Computed properties of Hf4S3Se4Te (P3m1)

The starting structure is that of HfSe2 (P-3m1), with 3/8 of the Se replaced by S and 1/8 of the Se replaced by Te in one ordered arrangement.

Structure relaxed by r2SCAN+D3(BJ) in our DFT code. Relaxed separately: rVV10 (our DFT code), the hybrid HSE06+D3(BJ) (our DFT code) and optPBE-vdW (VASP).

Computing times, on virtual CPUs of a shared AMD EPYC server
Method | k-points | One run
r2SCAN+D3(BJ) (our DFT code) | 9×9×1 | 63 s on 1 CPU
r2SCAN+D3(BJ) (VASP) | 9×9×1 | not given
rVV10 (our DFT code) | 9×9×1 | 44 s on 1 CPU
optPBE-vdW (VASP) | 9×9×1 | not given
r2SCAN (our DFT code) | 9×9×1 | 42 s on 2 CPUs
HSE06+D3(BJ) (our DFT code) | 9×9×1 | 68 s on 6 CPUs
One run is the wall time to compute the 12-atom cell from scratch, at fixed geometry with those k-points, plus any analysis of its bands, orbitals and charges, which differs between methods.

The formation energy's elemental references include the S8 molecule. HSE06+D3(BJ) (our DFT code): In tests on layered crystals, this functional made a layer's own lattice about 1% too small, and put the layers about 3% too close. HSE06+D3(BJ) tends to make a metal's bands too wide and its moments too large, so a GGA is often nearer to measurement. optPBE-vdW is a nonlocal van der Waals functional whose exchange was fitted to molecular dimers. The density of states is a broadened average over interpolated bands, and can be 20% or more from the value at the Fermi level itself.

The crystal is trigonal (P3m1). Its primitive cell in POSCAR format:
Hf4S3Se4Te
1.0
3.7269 0 0
-1.8634 3.2276 0
0 0 24.6902
S Se Te Hf
3 4 1 4
Direct
0.3333 0.6667 0.0678
0.6667 0.3333 0.4339
0.3333 0.6667 0.3116
0.6667 0.3333 0.1919
0.6667 0.3333 0.6785
0.3333 0.6667 0.5536
0.6667 0.3333 0.948
0.3333 0.6667 0.8166
0 0 0.0125
0 0 0.2562
0 0 0.4892
0 0 0.7401

Property | r2SCAN+D3(BJ) | rVV10 | HSE06+D3(BJ) | optPBE-vdW
Formation energy (eV/atom) | −1.598 | −1.361 | −1.585 | −1.442
Bulk modulus (GPa) | n/a | 36 | 42 | n/a
Density of states within 0.4 eV of E_F (states/eV per atom) | 0.18 | 0.21 | 0.15 | 0.21
Shear modulus (GPa) | n/a | 23 | 31 | n/a

At 0 K, rVV10 finds no imaginary vibration at the zone centre.